Computed properties of MoGaO4 (I41md)

The starting structure is a calculated one from the Alexandria database (agm005857864).

Method
The geometry is from r2SCAN (our DFT code, 500 eV cutoff) under symmetry constraints. Single-point runs followed with the hybrid HSE06 (our DFT code). Values from PBEsol (our DFT code) and the machine-learned potential PET-OMat-S follow a separate relaxation.

Computing times, on virtual CPUs of a shared AMD EPYC server
Method | k-points | One run
r2SCAN (our DFT code) | 8×8×8 | 96 s on 2 CPUs
r2SCAN (VASP) | 8×8×8 | not given
PBEsol (our DFT code) | 8×8×8 | 1.7 min on 1 CPU
MS-PBEl (VASP) | 8×8×8 | not given
r2SCAN (our DFT code, second run) | 8×8×8 | 1.7 min on 1 CPU
HSE06 (our DFT code) | 8×8×8 | 1.9 min on 16 CPUs
HSE03 (our DFT code) | 4×4×4 | 80 s on 2 CPUs
PET-OMat-S | n/a | under 1 s on 1 CPU
PBEsol+DMFT (w2dynamics) | 8×8×8 | not given
One run is the wall time to compute the 12-atom cell from scratch, at fixed geometry with those k-points, plus any analysis of its bands, orbitals and charges, which differs between methods. DMFT's k-points and times are for primitive cells, which can have fewer atoms, and one run covers its bands and all the iterations of its loop.

The density of states is a broadened average over interpolated bands, and can be 20% or more from the value at the Fermi level itself. The spins were started parallel, and another order may lie lower.

Structure
Tetragonal, I41md (No. 109), with a = 6.400 Å, c = 6.215 Å
O 8b (0, 0.306, 0.004), 8b (0.207, 0, 0.237)
Ga 4a (0, 0, 0.004)
Mo 4a (0, 0, 0.524)

Properties
Property | Method and value
Band gap (eV) | r2SCAN gives 0.78, HSE06 gives 2.04, PBEsol gives 0.00
Formation energy (eV/atom) | r2SCAN gives −2.034, PBEsol gives −1.885
Spin moment per atom (μB) | r2SCAN gives 0.17, HSE06 gives 0.17, PBEsol gives 0.15
Volume per atom (Å³) | r2SCAN gives 10.61, PBEsol gives 10.56, PET-OMat-S gives 10.98
Bulk modulus (GPa) | PBEsol gives 219, PET-OMat-S gives 198
Density of states within 0.4 eV of E_F (states/eV per atom) | PBEsol gives 0.40
Shear modulus (GPa) | PBEsol gives 87, PET-OMat-S gives 91
Debye temperature from elasticity (K) | PBEsol gives 578, PET-OMat-S gives 593

In r2SCAN the valence edge is mainly Mo d and O p; the conduction edge is mainly Mo d and O p. Local-orbital optB88-vdW in the program SIESTA disagrees on the density of states within 0.4 eV of E_F, giving 0.21 states/eV per atom. Dynamical mean-field theory (PBEsol+DMFT in w2dynamics; U = 3.7 eV and J = 0.53 eV on Mo d; a static U of 8 eV on O p) describes the paramagnet at 600 K. Such results depend on U and J, and a gap is typically 0.6 eV off. The paramagnet is an insulator, whose states are 77% Mo d just below the gap and 77% just above. It has a gap of about 0.4 eV and unscreened d moments of up to 0.9 μB.

Stability
At 0 K, PBEsol finds no imaginary vibration at the zone centre.